Relaxed structures from a DFT study of La on Al's site in AlP (F-43m)

They can include metastable forms and reference structures, such as a clean host or a free molecule. Learned potentials proposed many of the starting structures, and made any amorphous part.

A periodic cell (Al26LaP27), relaxed in r2SCAN:
54
Lattice="-8.2175 0 8.2175 0 8.2175 8.2175 -8.2175 8.2175 0" pbc="T T T"
La -7.83 7.755 0.383
P -4.147 4.16 4.07
P -6.895 6.899 4.051
P -9.62 9.627 4.08
Al -2.774 2.782 5.443
Al -5.516 5.521 5.444
Al -8.254 8.256 5.455
Al -8.226 2.675 5.554
P -6.864 4.148 6.826
P -9.605 6.876 6.83
P -4.137 6.872 6.827
P -12.353 9.627 6.816
P -6.87 9.611 6.831
P -9.616 12.37 6.82
Al -10.881 2.673 8.21
Al -5.462 2.812 8.192
Al -2.834 5.445 8.193
Al -8.231 5.505 8.206
Al -5.497 8.237 8.206
Al -10.979 8.255 8.183
Al -8.252 10.983 8.183
P -12.385 6.897 9.54
P -6.895 12.4 9.539
P -9.61 4.147 9.572
P -6.858 6.868 9.578
P -9.604 9.612 9.566
P -4.139 9.624 9.57
P -12.343 12.321 9.583
P -14.849 9.878 9.802
P -9.917 14.815 9.84
Al -10.99 5.521 10.92
Al -5.489 5.487 10.946
Al -8.23 8.237 10.939
Al -5.515 11.003 10.921
Al -8.242 2.811 10.972
Al -13.615 8.31 11.038
Al -2.821 8.255 10.986
Al -10.966 10.964 10.958
Al -8.305 13.61 11.052
P -9.607 6.873 12.3
P -6.865 9.623 12.297
P -15.071 12.321 12.309
P -12.33 15.076 12.321
P -12.248 9.596 12.405
P -9.594 12.246 12.41
Al -8.241 5.444 13.601
Al -5.447 8.256 13.613
Al -13.696 10.963 13.686
Al -10.962 13.696 13.69
Al -10.882 8.237 13.772
P -14.808 14.812 14.732
P -12.241 12.243 15.057
P -9.481 9.506 15.172
Al -13.599 13.608 16.347

A periodic cell (Al26LaP27, charge +2), relaxed in r2SCAN:
54
Lattice="-8.2175 0 8.2175 0 8.2175 8.2175 -8.2175 8.2175 0" pbc="T T T"
Al -5.513 2.944 2.715
Al -2.866 0.359 2.863
Al -8.286 5.439 2.99
P -4.108 4.24 4.109
P -6.88 6.906 4.149
P -9.578 9.73 4.201
Al -5.303 0.253 5.306
Al -2.712 2.944 5.516
Al -10.882 5.413 5.537
Al -5.511 5.519 5.511
Al -8.239 8.27 5.52
Al -5.463 10.922 5.46
Al -8.194 2.646 5.566
P -12.235 9.686 6.828
P -6.853 4.102 6.853
P -9.574 6.861 6.852
P -4.154 6.908 6.879
P -6.877 9.666 6.873
P -9.533 12.579 6.921
Al -5.561 2.649 8.196
Al -10.872 2.687 8.214
Al -13.479 5.454 8.157
Al -8.213 5.47 8.214
Al -10.913 8.259 8.195
Al -5.524 8.272 8.236
Al -8.224 11.056 8.223
Al -2.987 5.445 8.288
La -8.241 15.455 8.251
P -15.128 9.481 9.527
P -6.92 12.574 9.535
P -9.578 4.116 9.58
P -12.291 6.905 9.559
P -6.852 6.861 9.573
P -9.561 9.649 9.562
P -4.206 9.73 9.576
P -12.42 12.187 9.598
P -10.184 14.847 10.188
Al -8.21 2.687 10.873
Al -5.536 5.415 10.882
Al -10.925 5.526 10.925
Al -13.711 8.234 10.943
Al -8.192 8.261 10.914
Al -10.974 10.906 10.975
P -6.825 9.685 12.238
P -15.044 12.226 12.247
P -12.247 14.924 12.247
P -9.559 6.907 12.289
P -12.329 9.544 12.333
P -9.598 12.183 12.423
Al -8.153 5.463 13.482
Al -10.94 8.232 13.716
P -14.546 14.881 14.552
P -12.246 12.222 15.041
P -9.528 9.479 15.135

A periodic cell (Al26LaP27, charge +1, atomic moments summing to 0.6 μB), relaxed in r2SCAN:
54
Lattice="-8.2175 0 8.2175 0 8.2175 8.2175 -8.2175 8.2175 0" pbc="T T T"
Al -5.492 2.853 2.725
Al -2.833 0.167 2.84
Al -8.264 5.397 2.918
P -4.111 4.195 4.103
P -6.88 6.886 4.112
P -9.588 9.674 4.147
Al -5.373 0.167 5.385
Al -2.725 2.861 5.489
Al -10.928 5.472 5.505
Al -5.5 5.515 5.487
Al -8.235 8.261 5.494
Al -8.21 2.686 5.555
P -9.582 6.876 6.849
P -12.282 9.675 6.846
P -6.855 4.134 6.851
P -4.136 6.884 6.865
P -6.859 9.636 6.856
P -9.553 12.472 6.88
Al -10.882 2.689 8.223
Al -5.517 2.735 8.214
Al -13.517 5.401 8.172
Al -2.898 5.433 8.243
Al -8.215 5.499 8.22
Al -10.937 8.261 8.199
Al -5.498 8.258 8.231
Al -8.222 11.01 8.212
La -8.123 15.671 8.316
P -6.887 12.469 9.547
P -9.583 4.133 9.579
P -12.317 6.887 9.554
P -6.846 6.875 9.586
P -15.041 9.613 9.605
P -9.576 9.635 9.576
P -4.149 9.663 9.59
P -12.39 12.264 9.614
P -10.036 14.78 10.033
Al -8.217 2.734 10.914
Al -10.942 5.517 10.934
Al -5.492 5.487 10.941
Al -8.201 8.257 10.937
Al -13.686 8.245 10.963
Al -10.97 10.938 10.972
P -9.566 6.885 12.3
P -12.313 9.562 12.338
P -6.842 9.662 12.286
P -15.037 12.264 12.261
P -12.314 15.055 12.336
P -9.607 12.228 12.42
Al -8.187 5.433 13.537
Al -10.94 8.226 13.713
Al -13.679 10.938 13.68
P -14.62 14.786 14.621
P -12.233 12.231 15.044
P -9.551 9.521 15.105

A periodic cell (Al26LaP27, charge +2), relaxed in HSE06:
54
Lattice="-8.2175 0 8.2175 0 8.2175 8.2175 -8.2175 8.2175 0" pbc="T T T"
Al -5.524 2.955 2.705
Al -2.867 0.39 2.863
Al -8.288 5.439 2.99
P -4.108 4.23 4.11
P -6.873 6.911 4.14
P -9.568 9.74 4.212
Al -5.295 0.275 5.298
Al -2.701 2.957 5.526
Al -10.88 5.409 5.536
Al -5.508 5.519 5.508
Al -8.234 8.264 5.52
Al -5.463 10.922 5.462
Al -8.196 2.632 5.578
P -6.85 4.1 6.849
P -12.226 9.694 6.833
P -9.573 6.857 6.853
P -4.144 6.912 6.87
P -6.876 9.662 6.871
P -9.523 12.588 6.935
Al -5.571 2.638 8.197
Al -10.864 2.678 8.209
Al -13.485 5.462 8.156
Al -8.213 5.464 8.214
Al -10.915 8.254 8.198
Al -5.524 8.265 8.231
Al -8.224 11.052 8.223
Al -2.987 5.447 8.29
La -8.245 15.428 8.259
P -15.15 9.461 9.508
P -6.932 12.582 9.524
P -9.581 4.112 9.581
P -12.296 6.908 9.567
P -6.853 6.857 9.572
P -9.563 9.644 9.563
P -4.217 9.74 9.565
P -12.422 12.179 9.594
P -10.207 14.855 10.212
Al -8.207 2.679 10.865
Al -5.535 5.411 10.88
Al -10.926 5.523 10.929
Al -13.718 8.248 10.933
Al -8.196 8.254 10.915
Al -10.972 10.904 10.974
P -6.832 9.692 12.229
P -15.049 12.225 12.247
P -12.234 14.925 12.235
P -9.567 6.912 12.296
P -12.33 9.542 12.331
P -9.592 12.175 12.427
Al -8.152 5.468 13.487
Al -10.933 8.249 13.722
P -14.533 14.896 14.537
P -12.247 12.222 15.048
P -9.509 9.455 15.158

A periodic cell (Al26LaP27, charge +1, net moment 1 μB), relaxed in HSE06:
54
Lattice="-8.2175 0 8.2175 0 8.2175 8.2175 -8.2175 8.2175 0" pbc="T T T"
Al -5.497 2.854 2.72
Al -2.838 0.175 2.841
Al -8.254 5.406 2.911
P -4.111 4.185 4.104
P -6.869 6.893 4.109
P -9.582 9.672 4.151
Al -5.373 0.175 5.38
Al -2.719 2.86 5.495
Al -10.931 5.475 5.503
Al -5.499 5.514 5.486
Al -8.233 8.252 5.494
Al -8.214 2.687 5.555
P -6.851 4.127 6.848
P -9.581 6.869 6.853
P -4.128 6.889 6.857
P -6.859 9.627 6.857
P -12.279 9.673 6.851
P -9.548 12.469 6.885
Al -10.881 2.689 8.221
Al -5.519 2.728 8.216
Al -13.523 5.408 8.18
Al -2.892 5.435 8.241
Al -8.214 5.489 8.219
Al -5.497 8.249 8.23
Al -10.938 8.252 8.202
Al -8.22 11.005 8.213
La -8.136 15.671 8.301
P -6.89 12.466 9.543
P -9.584 4.128 9.583
P -12.322 6.893 9.566
P -6.849 6.867 9.585
P -15.062 9.6 9.583
P -9.575 9.627 9.575
P -4.154 9.666 9.583
P -12.386 12.265 9.61
P -10.035 14.789 10.035
Al -8.215 2.726 10.91
Al -10.945 5.514 10.936
Al -5.493 5.483 10.94
Al -8.202 8.249 10.937
Al -13.692 8.263 10.957
Al -10.964 10.938 10.969
P -9.575 6.89 12.308
P -12.31 9.566 12.341
P -6.85 9.665 12.282
P -15.042 12.265 12.264
P -12.319 15.057 12.332
P -9.603 12.237 12.416
Al -8.19 5.436 13.542
Al -10.929 8.246 13.723
Al -13.683 10.938 13.687
P -14.617 14.792 14.62
P -12.237 12.238 15.048
P -9.531 9.521 15.125

A periodic cell (Al26LaP27), relaxed in HSE06:
54
Lattice="-8.2175 0 8.2175 0 8.2175 8.2175 -8.2175 8.2175 0" pbc="T T T"
La -7.846 7.778 0.368
P -6.894 6.899 4.046
P -4.143 4.152 4.077
P -9.615 9.622 4.083
Al -2.767 2.778 5.449
Al -5.514 5.523 5.438
Al -8.221 2.679 5.55
Al -10.96 5.485 5.475
Al -8.251 8.25 5.457
P -6.86 4.151 6.824
P -9.601 6.875 6.835
P -4.139 6.872 6.828
P -12.351 9.624 6.818
P -6.873 9.607 6.833
P -9.611 12.368 6.824
Al -10.887 2.68 8.216
Al -5.46 2.812 8.189
Al -2.835 5.44 8.191
Al -8.228 5.503 8.206
Al -5.501 8.235 8.207
Al -10.979 8.251 8.185
Al -8.249 10.981 8.187
P -12.388 6.898 9.542
P -6.897 12.403 9.537
P -9.611 4.152 9.575
P -6.857 6.865 9.578
P -9.602 9.606 9.564
P -4.144 9.624 9.57
P -12.344 12.32 9.585
P -14.851 9.876 9.801
P -9.916 14.814 9.842
Al -10.998 5.521 10.923
Al -5.49 5.487 10.947
Al -8.227 8.235 10.936
Al -5.517 11.011 10.919
Al -8.246 2.811 10.973
Al -13.614 8.309 11.038
Al -2.823 8.259 10.987
Al -10.962 10.961 10.953
Al -8.301 13.608 11.052
P -9.607 6.872 12.297
P -6.865 9.625 12.292
P -15.069 12.319 12.308
P -12.331 15.076 12.32
P -12.245 9.601 12.408
P -9.6 12.244 12.412
Al -8.242 5.44 13.6
Al -5.447 8.259 13.612
Al -13.7 10.96 13.69
Al -10.883 8.235 13.77
P -14.807 14.812 14.734
P -12.24 12.244 15.052
P -9.487 9.516 15.17
Al -13.599 13.607 16.351

A periodic cell (Al26LaP27, charge +2), relaxed in DD-RSH-CAM:
54
Lattice="-8.2175 0 8.2175 0 8.2175 8.2175 -8.2175 8.2175 0" pbc="T T T"
Al -5.524 2.955 2.705
Al -2.869 0.388 2.865
Al -8.288 5.439 2.99
P -4.108 4.229 4.11
P -6.872 6.911 4.141
P -9.567 9.74 4.212
Al -5.295 0.276 5.298
Al -2.701 2.956 5.526
Al -10.881 5.411 5.536
Al -5.508 5.518 5.507
Al -8.234 8.263 5.52
Al -5.463 10.923 5.462
Al -8.196 2.633 5.577
P -6.85 4.1 6.849
P -12.226 9.695 6.834
P -9.573 6.857 6.854
P -4.145 6.912 6.87
P -6.876 9.661 6.871
P -9.522 12.586 6.935
Al -5.57 2.639 8.197
Al -10.864 2.678 8.209
Al -13.485 5.462 8.157
Al -8.213 5.464 8.214
Al -10.915 8.253 8.198
Al -5.524 8.264 8.231
Al -8.224 11.052 8.223
Al -2.987 5.447 8.29
La -8.244 15.424 8.258
P -15.149 9.462 9.508
P -6.932 12.581 9.524
P -9.581 4.112 9.581
P -12.295 6.909 9.568
P -6.854 6.857 9.572
P -9.563 9.644 9.563
P -4.217 9.74 9.564
P -12.422 12.18 9.595
P -10.208 14.855 10.213
Al -8.207 2.679 10.866
Al -5.534 5.412 10.881
Al -10.926 5.523 10.929
Al -13.718 8.248 10.934
Al -8.196 8.253 10.915
Al -10.972 10.905 10.974
P -6.833 9.693 12.228
P -15.048 12.225 12.246
P -12.236 14.926 12.237
P -9.568 6.912 12.296
P -12.33 9.543 12.331
P -9.592 12.176 12.427
Al -8.153 5.467 13.487
Al -10.934 8.249 13.721
P -14.529 14.895 14.533
P -12.246 12.222 15.047
P -9.509 9.456 15.157

A periodic cell (Al26LaP27, charge +1, net moment 1 μB), relaxed in DD-RSH-CAM:
54
Lattice="-8.2175 0 8.2175 0 8.2175 8.2175 -8.2175 8.2175 0" pbc="T T T"
Al -5.497 2.853 2.72
Al -2.837 0.176 2.841
Al -8.253 5.406 2.91
P -4.111 4.185 4.104
P -6.869 6.894 4.109
P -9.581 9.672 4.151
Al -5.373 0.175 5.38
Al -2.719 2.859 5.494
Al -10.932 5.476 5.502
Al -5.498 5.513 5.486
Al -8.233 8.252 5.494
Al -8.214 2.687 5.555
P -6.851 4.128 6.848
P -9.581 6.869 6.853
P -4.128 6.889 6.856
P -6.859 9.627 6.857
P -12.279 9.673 6.851
P -9.548 12.467 6.885
Al -10.882 2.69 8.221
Al -5.518 2.729 8.215
Al -13.524 5.408 8.182
Al -2.89 5.435 8.239
Al -8.214 5.489 8.219
Al -5.497 8.249 8.23
Al -10.938 8.252 8.202
Al -8.22 11.004 8.213
La -8.135 15.672 8.302
P -6.89 12.464 9.543
P -9.584 4.128 9.583
P -12.322 6.893 9.566
P -6.849 6.867 9.584
P -15.061 9.602 9.584
P -9.575 9.627 9.575
P -4.154 9.667 9.582
P -12.386 12.266 9.61
P -10.038 14.785 10.039
Al -8.215 2.727 10.911
Al -10.945 5.514 10.937
Al -5.493 5.484 10.941
Al -8.202 8.249 10.937
Al -13.691 8.263 10.958
Al -10.963 10.938 10.969
P -9.576 6.89 12.307
P -12.31 9.567 12.341
P -6.85 9.665 12.282
P -15.042 12.266 12.265
P -12.319 15.059 12.332
P -9.603 12.238 12.416
Al -8.192 5.436 13.544
Al -10.93 8.245 13.723
Al -13.683 10.939 13.687
P -14.614 14.788 14.617
P -12.237 12.239 15.048
P -9.532 9.522 15.125

A periodic cell (Al26LaP27), relaxed in DD-RSH-CAM:
54
Lattice="-8.2175 0 8.2175 0 8.2175 8.2175 -8.2175 8.2175 0" pbc="T T T"
La -7.846 7.777 0.369
P -6.894 6.899 4.046
P -4.143 4.152 4.077
P -9.615 9.622 4.083
Al -2.767 2.778 5.449
Al -5.514 5.522 5.438
Al -8.221 2.679 5.55
Al -10.96 5.485 5.475
Al -8.25 8.249 5.457
P -6.86 4.151 6.824
P -9.601 6.875 6.835
P -4.139 6.872 6.828
P -12.351 9.624 6.818
P -6.873 9.607 6.833
P -9.61 12.368 6.824
Al -10.888 2.68 8.216
Al -5.46 2.811 8.188
Al -2.835 5.439 8.191
Al -8.228 5.503 8.206
Al -5.501 8.235 8.207
Al -10.979 8.251 8.185
Al -8.25 10.981 8.187
P -12.387 6.898 9.542
P -6.898 12.402 9.537
P -9.611 4.152 9.575
P -6.857 6.865 9.578
P -9.602 9.606 9.564
P -4.144 9.625 9.569
P -12.345 12.32 9.585
P -14.849 9.88 9.803
P -9.92 14.812 9.845
Al -10.998 5.521 10.923
Al -5.49 5.487 10.946
Al -8.227 8.234 10.936
Al -5.516 11.011 10.919
Al -8.247 2.811 10.974
Al -13.614 8.308 11.038
Al -2.823 8.26 10.988
Al -10.962 10.961 10.952
Al -8.3 13.608 11.052
P -9.607 6.872 12.297
P -6.865 9.626 12.292
P -15.069 12.319 12.308
P -12.331 15.076 12.32
P -12.245 9.601 12.408
P -9.6 12.245 12.412
Al -8.243 5.439 13.599
Al -5.446 8.26 13.611
Al -13.701 10.96 13.69
Al -10.883 8.235 13.77
P -14.804 14.809 14.73
P -12.24 12.244 15.052
P -9.486 9.517 15.171
Al -13.599 13.607 16.352
